Relaxed structures: PbTiO3

In PbTiO3, every Pb atom was replaced by Ca or Ba. Each began in the structure of PbTiO3, and the atoms and the lattice relaxed within its symmetry.

CaTiO3 (P4mm), held on the lattice of PbTiO3, relaxed in PBE (VASP):
{"group": "P4mm", "cell": {"a": 3.842, "c": 4.761}, "sites": [["Ca", "1a", 0, 0, 0.1894], ["O", "1b", 0.5, 0.5, 0.9595], ["O", "2c", 0, 0.5, 0.4757], ["Ti", "1b", 0.5, 0.5, 0.59]]}
